Relaxed structures: WMo2S4Se2

In WMo2S4Se2, one Se atom in 8 (next to 3 Mo) was replaced by As or Br. All runs used one cell of 36 atoms, in which the atoms and the lattice relaxed.

As substituting for Se (next to 3 Mo) in WMo2S4Se2 (P3m1), 1 in 8, relaxed in rev-vdW-DF2 (VASP):
{"group": "P3m1", "cell": {"a": 6.45, "c": 18.513}, "sites": [["As", "1a", 0, 0, 0.5759], ["Mo", "1a", 0, 0, 0.3311], ["Mo", "1c", "2/3", "1/3", 0.6692], ["Mo", "3d", 0.1663, 0.3326, 0.6702], ["Mo", "3d", 0.5001, 0.0002, 0.3312], ["S", "1a", 0, 0, 0.7517], ["S", "1b", "1/3", "2/3", 0.2476], ["S", "1b", "1/3", "2/3", 0.4147], ["S", "1c", "2/3", "1/3", 0.0886], ["S", "3d", 0.1666, 0.3333, 0.0886], ["S", "3d", 0.3327, 0.1663, 0.4149], ["S", "3d", 0.3334, 0.1667, 0.2475], ["S", "3d", 0.5014, 0.0028, 0.7516], ["Se", "1c", "2/3", "1/3", 0.9121], ["Se", "3d", 0.0004, 0.5002, 0.5773], ["Se", "3d", 0.1667, 0.3335, 0.9121], ["W", "1b", "1/3", "2/3", 0.0052], ["W", "3d", 0.3333, 0.1667, 0.0052]]}

Br substituting for Se (next to 3 Mo) in WMo2S4Se2 (P3m1), 1 in 8, relaxed in rev-vdW-DF2 (VASP):
{"group": "P3m1", "cell": {"a": 6.421, "c": 18.898}, "sites": [["Br", "1a", 0, 0, 0.5678], ["Mo", "1a", 0, 0, 0.3291], ["Mo", "1c", "2/3", "1/3", 0.6703], ["Mo", "3d", 0, 0.5, 0.3291], ["Mo", "3d", 0.1612, 0.3225, 0.6698], ["S", "1a", 0, 0, 0.7543], ["S", "1b", "1/3", "2/3", 0.2468], ["S", "1b", "1/3", "2/3", 0.4115], ["S", "1c", "2/3", "1/3", 0.0896], ["S", "3d", 0.006, 0.503, 0.7504], ["S", "3d", 0.1666, 0.3332, 0.0897], ["S", "3d", 0.3334, 0.1667, 0.2468], ["S", "3d", 0.3336, 0.1668, 0.4113], ["Se", "1c", "2/3", "1/3", 0.9159], ["Se", "3d", 0.1667, 0.3334, 0.9161], ["Se", "3d", 0.5003, 0.0005, 0.5788], ["W", "1b", "1/3", "2/3", 0.0077], ["W", "3d", 0.3333, 0.1666, 0.0076]]}
